Relaxed structures: MnCr3Pt12

In MnCr3Pt12, every Cr atom was replaced by Ti, Fe or Zn. Each began in the structure of MnCr3Pt12, and the atoms and the lattice relaxed within its symmetry.

MnCr3Pt12 (Im-3m), spin-polarized, relaxed in r2SCAN:
{"group": "Im-3m", "cell": {"a": 7.797}, "sites": [["Cr", "6b", 0, 0, 0.5], ["Mn", "2a", 0, 0, 0], ["Pt", "24h", 0, 0.2508, 0.2508]]}

Ti3MnPt12 (Im-3m), spin-polarized, relaxed in PBEsol:
{"group": "Im-3m", "cell": {"a": 7.786}, "sites": [["Mn", "2a", 0, 0, 0], ["Pt", "24h", 0, 0.2513, 0.2513], ["Ti", "6b", 0, 0, 0.5]]}

MnFe3Pt12 (Im-3m), spin-polarized, not the ground state, relaxed in PBEsol:
{"group": "Im-3m", "cell": {"a": 7.727}, "sites": [["Fe", "6b", 0, 0, 0.5], ["Mn", "2a", 0, 0, 0], ["Pt", "24h", 0, 0.2509, 0.2509]]}

MnZn3Pt12 (Im-3m), spin-polarized, relaxed in PBEsol:
{"group": "Im-3m", "cell": {"a": 7.744}, "sites": [["Mn", "2a", 0, 0, 0], ["Pt", "24h", 0, 0.2494, 0.2494], ["Zn", "6b", 0, 0, 0.5]]}

Ti3MnPt12 (Im-3m), held on the lattice of MnCr3Pt12, spin-polarized, relaxed in r2SCAN:
{"group": "Im-3m", "cell": {"a": 7.797}, "sites": [["Mn", "2a", 0, 0, 0], ["Pt", "24h", 0, 0.2516, 0.2516], ["Ti", "6b", 0, 0, 0.5]]}

Ti3MnPt12 (Im-3m), held on the lattice of MnCr3Pt12, spin-polarized, relaxed in PBEsol:
{"group": "Im-3m", "cell": {"a": 7.729}, "sites": [["Mn", "2a", 0, 0, 0], ["Pt", "24h", 0, 0.2511, 0.2511], ["Ti", "6b", 0, 0, 0.5]]}
